Relaxed structures: Mg2Zn3O5

Biaxial strain was applied to Mg2Zn3O5 in the (001) plane. Positive strain is tensile. Indices refer to the conventional cell of the ordered crystal (Cm). On the cubic axes of the simpler crystal in which Mg and Zn aren't told apart, (001) is of the type {311}. The atoms and the rest of the lattice relaxed, so that the only stress is the imposed one.

Mg2Zn3O5 (Cm), -2.4% biaxial strain in the (001) plane, relaxed in r2SCAN (VASP):
{"group": "Cm", "cell": {"a": 10.416, "b": 3.155, "c": 7.934, "beta": 117.03}, "sites": [["Mg", "2a", 0.198, 0, 0.7993], ["Mg", "2a", 0.2977, 0.5, 0.1993], ["O", "2a", 0.1025, 0.5, 0.6522], ["O", "2a", 0.2034, 0, 0.0493], ["O", "2a", 0.3007, 0.5, 0.4473], ["O", "2a", 0.3995, 0, 0.8495], ["O", "2a", 0.4992, 0.5, 0.249], ["Zn", "2a", 0.0013, 0, 0.0014], ["Zn", "2a", 0.0985, 0.5, 0.4019], ["Zn", "2a", 0.3991, 0, 0.6008]]}

Mg2Zn3O5 (Cm), -2.4% biaxial strain in the (001) plane, relaxed in PBEsol (VASP):
{"group": "Cm", "cell": {"a": 10.414, "b": 3.16, "c": 7.937, "beta": 117.01}, "sites": [["Mg", "2a", 0.1974, 0, 0.7986], ["Mg", "2a", 0.2977, 0.5, 0.1998], ["O", "2a", 0.1018, 0.5, 0.6507], ["O", "2a", 0.2031, 0, 0.0492], ["O", "2a", 0.3011, 0.5, 0.4488], ["O", "2a", 0.4001, 0, 0.8499], ["O", "2a", 0.4999, 0.5, 0.2491], ["Zn", "2a", 0.0012, 0, 0.0012], ["Zn", "2a", 0.0986, 0.5, 0.4016], ["Zn", "2a", 0.3991, 0, 0.6011]]}

Mg2Zn3O5 (Cm), -1.2% biaxial strain in the (001) plane, relaxed in r2SCAN (VASP):
{"group": "Cm", "cell": {"a": 10.544, "b": 3.194, "c": 7.91, "beta": 118.26}, "sites": [["Mg", "2a", 0.1981, 0, 0.7987], ["Mg", "2a", 0.2982, 0.5, 0.1992], ["O", "2a", 0.1019, 0.5, 0.6522], ["O", "2a", 0.2029, 0, 0.0497], ["O", "2a", 0.3005, 0.5, 0.448], ["O", "2a", 0.399, 0, 0.85], ["O", "2a", 0.4988, 0.5, 0.2494], ["Zn", "2a", 0.0017, 0, 0.0009], ["Zn", "2a", 0.0993, 0.5, 0.4011], ["Zn", "2a", 0.3996, 0, 0.6008]]}

Mg2Zn3O5 (Cm), -1.2% biaxial strain in the (001) plane, relaxed in PBEsol (VASP):
{"group": "Cm", "cell": {"a": 10.542, "b": 3.199, "c": 7.914, "beta": 118.31}, "sites": [["Mg", "2a", 0.1977, 0, 0.7978], ["Mg", "2a", 0.2982, 0.5, 0.1998], ["O", "2a", 0.1011, 0.5, 0.6507], ["O", "2a", 0.2028, 0, 0.0495], ["O", "2a", 0.3006, 0.5, 0.4495], ["O", "2a", 0.3997, 0, 0.8506], ["O", "2a", 0.4995, 0.5, 0.2493], ["Zn", "2a", 0.0019, 0, 0.0009], ["Zn", "2a", 0.099, 0.5, 0.4007], ["Zn", "2a", 0.3995, 0, 0.6012]]}

Mg2Zn3O5 (Cm), +1.2% biaxial strain in the (001) plane, relaxed in r2SCAN (VASP):
{"group": "Cm", "cell": {"a": 10.8, "b": 3.271, "c": 7.881, "beta": 121.08}, "sites": [["Mg", "2a", 0.1984, 0, 0.7974], ["Mg", "2a", 0.2989, 0.5, 0.1992], ["O", "2a", 0.1009, 0.5, 0.6521], ["O", "2a", 0.2019, 0, 0.0501], ["O", "2a", 0.2999, 0.5, 0.4491], ["O", "2a", 0.3983, 0, 0.8506], ["O", "2a", 0.4981, 0.5, 0.2498], ["Zn", "2a", 0.0024, 0, 0.0007], ["Zn", "2a", 0.1005, 0.5, 0.3999], ["Zn", "2a", 0.4007, 0, 0.6011]]}

Mg2Zn3O5 (Cm), +1.2% biaxial strain in the (001) plane, relaxed in PBEsol (VASP):
{"group": "Cm", "cell": {"a": 10.798, "b": 3.277, "c": 7.885, "beta": 121.13}, "sites": [["Mg", "2a", 0.1981, 0, 0.7966], ["Mg", "2a", 0.299, 0.5, 0.2], ["O", "2a", 0.0999, 0.5, 0.6506], ["O", "2a", 0.202, 0, 0.0501], ["O", "2a", 0.2999, 0.5, 0.4506], ["O", "2a", 0.3991, 0, 0.8514], ["O", "2a", 0.4987, 0.5, 0.2495], ["Zn", "2a", 0.003, 0, 0.0005], ["Zn", "2a", 0.0999, 0.5, 0.3992], ["Zn", "2a", 0.4004, 0, 0.6016]]}

Mg2Zn3O5 (Cm), +2.4% biaxial strain in the (001) plane, relaxed in r2SCAN (VASP):
{"group": "Cm", "cell": {"a": 10.929, "b": 3.31, "c": 7.873, "beta": 122.63}, "sites": [["Mg", "2a", 0.1987, 0, 0.797], ["Mg", "2a", 0.2992, 0.5, 0.1995], ["O", "2a", 0.1004, 0.5, 0.6519], ["O", "2a", 0.2017, 0, 0.0504], ["O", "2a", 0.2995, 0.5, 0.4496], ["O", "2a", 0.3982, 0, 0.851], ["O", "2a", 0.4976, 0.5, 0.2496], ["Zn", "2a", 0.0032, 0, 0.0006], ["Zn", "2a", 0.1005, 0.5, 0.3988], ["Zn", "2a", 0.4011, 0, 0.6015]]}

Mg2Zn3O5 (Cm), +2.4% biaxial strain in the (001) plane, relaxed in PBEsol (VASP):
{"group": "Cm", "cell": {"a": 10.928, "b": 3.315, "c": 7.88, "beta": 122.73}, "sites": [["Mg", "2a", 0.1982, 0, 0.7961], ["Mg", "2a", 0.2994, 0.5, 0.2003], ["O", "2a", 0.0994, 0.5, 0.6503], ["O", "2a", 0.2017, 0, 0.0503], ["O", "2a", 0.2995, 0.5, 0.451], ["O", "2a", 0.3989, 0, 0.8516], ["O", "2a", 0.4983, 0.5, 0.2493], ["Zn", "2a", 0.0035, 0, 0.0005], ["Zn", "2a", 0.1002, 0.5, 0.3986], ["Zn", "2a", 0.4008, 0, 0.602]]}

Mg2Zn3O5 (Cm), +2.4% biaxial strain in the (001) plane, other dimensions held, relaxed in r2SCAN (VASP):
{"group": "Cm", "cell": {"a": 10.928, "b": 3.31, "c": 7.939, "beta": 120.21}, "sites": [["Mg", "2a", 0.1984, 0, 0.7967], ["Mg", "2a", 0.2988, 0.5, 0.199], ["O", "2a", 0.1008, 0.5, 0.6521], ["O", "2a", 0.2017, 0, 0.0504], ["O", "2a", 0.3, 0.5, 0.4502], ["O", "2a", 0.3986, 0, 0.8514], ["O", "2a", 0.4982, 0.5, 0.2502], ["Zn", "2a", 0.0024, 0, 0], ["Zn", "2a", 0.1001, 0.5, 0.3987], ["Zn", "2a", 0.401, 0, 0.6012]]}

Mg2Zn3O5 (Cm), +2.4% biaxial strain in the (001) plane, other dimensions held, relaxed in PBEsol (VASP):
{"group": "Cm", "cell": {"a": 10.926, "b": 3.315, "c": 7.943, "beta": 120.25}, "sites": [["Mg", "2a", 0.1979, 0, 0.7958], ["Mg", "2a", 0.299, 0.5, 0.1996], ["O", "2a", 0.0997, 0.5, 0.6507], ["O", "2a", 0.2017, 0, 0.0504], ["O", "2a", 0.2999, 0.5, 0.4515], ["O", "2a", 0.3994, 0, 0.8519], ["O", "2a", 0.499, 0.5, 0.2502], ["Zn", "2a", 0.0029, 0, 0], ["Zn", "2a", 0.0999, 0.5, 0.3987], ["Zn", "2a", 0.4005, 0, 0.6011]]}
